Relaxed structures: ScGe

In ScGe, one Ge atom in 14 was replaced by Al, As or Sn. All runs used one cell of 28 atoms, in which the atoms and the lattice relaxed.

ScGe (C2/c), relaxed in r2SCAN:
{"group": "C2/c", "cell": {"a": 4.012, "b": 10.086, "c": 3.767, "beta": 90.02}, "sites": [["Ge", "4e", 0, 0.4102, 0.25], ["Sc", "4e", 0, 0.1365, 0.25]]}

ScGe (C2/c), relaxed in PBEsol:
{"group": "C2/c", "cell": {"a": 3.976, "b": 10.002, "c": 3.735, "beta": 90.01}, "sites": [["Ge", "4e", 0, 0.4102, 0.25], ["Sc", "4e", 0, 0.1365, 0.25]]}

Al substituting for Ge in ScGe (C2/c), 1 in 14, relaxed in r2SCAN:
28
Lattice="6.0436 5.0502 -3.7698 6.0436 -5.0502 -3.7698 -8.0591 0 -3.7712" pbc="T T T"
Sc -0.002 -1.379 -8.494
Sc 4.004 -1.388 -8.456
Ge 2.012 0.896 -8.482
Ge 6.045 0.878 -8.504
Sc -2.031 -3.666 -6.595
Sc 2.03 -3.666 -6.602
Ge -2.007 -0.911 -6.607
Ge 2.006 -0.911 -6.589
Ge 6.042 -0.901 -6.61
Ge 10.081 -0.897 -6.594
Sc -0.001 1.359 -6.598
Sc 4.033 1.378 -6.591
Sc 8.048 1.388 -6.583
Al -0.001 4.212 -6.598
Ge 4.029 -4.149 -4.713
Sc -4.006 -1.388 -4.741
Sc 0.001 -1.379 -4.703
Sc 4.029 -1.376 -4.713
Ge -6.047 0.878 -4.693
Ge -2.014 0.896 -4.715
Ge 2.016 0.911 -4.717
Ge 6.042 0.911 -4.708
Sc 2.037 3.669 -4.692
Sc 6.021 3.669 -4.733
Ge -2.023 -0.897 -2.832
Ge 2.016 -0.901 -2.815
Sc 0.01 1.388 -2.842
Sc 4.025 1.378 -2.834

Al substituting for Ge in ScGe (C2/c), 1 in 14, relaxed in PBEsol:
28
Lattice="5.9889 5.0087 -3.7398 5.9889 -5.0087 -3.7398 -7.9857 0 -3.7406" pbc="T T T"
Sc 0.001 -1.368 -8.427
Sc 3.968 -1.375 -8.384
Ge 1.995 0.891 -8.413
Ge 5.991 0.874 -8.435
Ge -1.988 -0.902 -6.555
Ge 5.988 -0.893 -6.555
Sc -2.01 -3.635 -6.542
Sc 2.01 -3.635 -6.549
Ge 1.987 -0.902 -6.536
Ge 9.995 -0.891 -6.54
Sc 0 1.339 -6.545
Sc 3.998 1.367 -6.54
Sc 7.975 1.376 -6.533
Al 0 4.158 -6.545
Ge 3.992 -4.112 -4.675
Sc -3.969 -1.375 -4.707
Sc -0.001 -1.368 -4.664
Sc 3.992 -1.364 -4.675
Ge -5.992 0.874 -4.656
Ge -1.996 0.891 -4.678
Ge 1.998 0.904 -4.68
Ge 5.987 0.904 -4.67
Sc 5.965 3.64 -4.701
Sc 2.02 3.64 -4.649
Ge -2.01 -0.891 -2.81
Ge 1.997 -0.893 -2.795
Sc 0.01 1.376 -2.817
Sc 3.987 1.367 -2.81

As substituting for Ge in ScGe (C2/c), 1 in 14, relaxed in r2SCAN:
28
Lattice="5.9677 5.0543 -3.7921 5.9677 -5.0543 -3.7921 -7.9573 0 -3.7928" pbc="T T T"
Sc 0.002 -1.37 -8.536
Sc 4 -1.378 -8.547
Ge 1.999 0.91 -8.541
Ge 5.965 0.973 -8.467
Sc -1.952 -3.694 -6.641
Sc 1.952 -3.694 -6.632
Ge -1.999 -0.922 -6.63
Ge 1.998 -0.922 -6.644
Ge 5.965 -0.902 -6.631
Ge 9.952 -0.904 -6.646
Sc 0 1.338 -6.637
Sc 3.972 1.387 -6.631
Sc 7.963 1.385 -6.637
As 0 4.032 -6.637
Ge -5.966 0.973 -4.806
Sc 1.963 3.68 -4.754
Ge 3.978 -4.141 -4.74
Sc -4 -1.378 -4.726
Sc -0.003 -1.37 -4.737
Sc 3.978 -1.383 -4.74
Ge -2 0.91 -4.732
Ge 1.99 0.912 -4.746
Ge 5.966 0.912 -4.735
Sc 5.994 3.68 -4.727
Ge -1.995 -0.904 -2.834
Ge 1.992 -0.902 -2.849
Sc -0.006 1.385 -2.843
Sc 3.985 1.387 -2.85

As substituting for Ge in ScGe (C2/c), 1 in 14, relaxed in PBEsol:
28
Lattice="5.9211 5.007 -3.754 5.9211 -5.007 -3.754 -7.8948 0 -3.754" pbc="T T T"
Sc 3.966 -1.366 -8.46
Ge 1.982 0.9 -8.453
Sc 0.002 -1.36 -8.447
Ge 5.919 0.951 -8.393
Sc -1.945 -3.656 -6.573
Sc 1.945 -3.656 -6.566
Ge -1.982 -0.909 -6.564
Ge 1.982 -0.909 -6.575
Ge 5.919 -0.896 -6.564
Ge 9.871 -0.898 -6.577
Sc 0 1.341 -6.57
Sc 3.94 1.374 -6.564
Sc 7.902 1.37 -6.569
As 0 4.027 -6.57
Ge 3.947 -4.104 -4.693
Sc -3.966 -1.366 -4.679
Sc -0.002 -1.36 -4.692
Sc 3.947 -1.371 -4.693
Ge -1.982 0.9 -4.686
Ge 1.974 0.901 -4.695
Ge 5.921 0.901 -4.69
Ge -5.919 0.951 -4.746
Sc 1.952 3.643 -4.704
Sc 5.943 3.643 -4.681
Ge -1.976 -0.898 -2.808
Ge 1.975 -0.896 -2.821
Sc -0.007 1.37 -2.816
Sc 3.954 1.374 -2.821

Sn substituting for Ge in ScGe (C2/c), 1 in 14, relaxed in r2SCAN:
28
Lattice="6.0424 5.0741 -3.7939 6.0424 -5.0741 -3.7939 -8.0579 0 -3.7961" pbc="T T T"
Sc 0.01 -1.374 -8.548
Sc 3.975 -1.397 -8.459
Ge 2.02 0.912 -8.532
Ge 6.043 0.955 -8.494
Ge -2.002 -0.92 -6.668
Sc -2.021 -3.678 -6.643
Sc 2.019 -3.678 -6.639
Ge 2 -0.92 -6.615
Ge 6.044 -0.898 -6.636
Ge 10.097 -0.907 -6.621
Sc -0.001 1.278 -6.641
Sc 4.017 1.387 -6.625
Sc 8.067 1.397 -6.623
Sn -0.001 4.115 -6.641
Sc -3.977 -1.397 -4.823
Ge -2.023 0.912 -4.75
Ge -6.045 0.955 -4.788
Sc 5.981 3.685 -4.815
Ge 4.028 -4.159 -4.743
Sc -0.012 -1.374 -4.734
Sc 4.028 -1.385 -4.743
Ge 2.012 0.915 -4.74
Ge 6.044 0.915 -4.746
Sc 2.075 3.685 -4.671
Ge -2.041 -0.907 -2.865
Ge 2.012 -0.898 -2.85
Sc -0.012 1.397 -2.863
Sc 4.038 1.387 -2.861

Sn substituting for Ge in ScGe (C2/c), 1 in 14, relaxed in PBEsol:
28
Lattice="5.9898 5.0303 -3.7608 5.9898 -5.0303 -3.7608 -7.9872 0 -3.762" pbc="T T T"
Sc 0.013 -1.361 -8.473
Ge 2.006 0.902 -8.454
Sc 3.943 -1.386 -8.382
Ge 5.991 0.947 -8.417
Sc -2 -3.645 -6.583
Sc 1.999 -3.645 -6.581
Ge -1.983 -0.909 -6.609
Ge 1.982 -0.909 -6.556
Ge 5.992 -0.891 -6.576
Ge 10.014 -0.898 -6.563
Sc -0.001 1.265 -6.582
Sc 3.984 1.376 -6.564
Sc 7.999 1.384 -6.564
Sn -0.001 4.075 -6.582
Sc -3.944 -1.386 -4.782
Sc 5.93 3.653 -4.775
Ge 3.993 -4.125 -4.701
Sc -0.014 -1.361 -4.691
Sc 3.993 -1.374 -4.701
Ge -5.992 0.947 -4.747
Ge -2.007 0.902 -4.71
Ge 1.994 0.907 -4.698
Ge 5.992 0.907 -4.704
Sc 2.056 3.653 -4.627
Ge -2.028 -0.898 -2.84
Ge 1.994 -0.891 -2.826
Sc -0.013 1.384 -2.839
Sc 4.003 1.376 -2.838
